Relaxed structures: HgSe

In HgSe, every Hg atom was replaced by Mg, Zn or Cd. Each began in the structure of HgSe, and the atoms and the lattice relaxed within its symmetry.

CdSe (F-43m), relaxed in PBE (Quantum ESPRESSO):
{"group": "F-43m", "cell": {"a": 6.174}, "sites": [["Cd", "4a", 0, 0, 0], ["Se", "4d", 0.25, 0.25, 0.75]]}

CdSe (F-43m), held on the lattice of HgSe, relaxed in PBE (Quantum ESPRESSO):
{"group": "F-43m", "cell": {"a": 6.264}, "sites": [["Cd", "4a", 0, 0, 0], ["Se", "4d", 0.25, 0.25, 0.75]]}
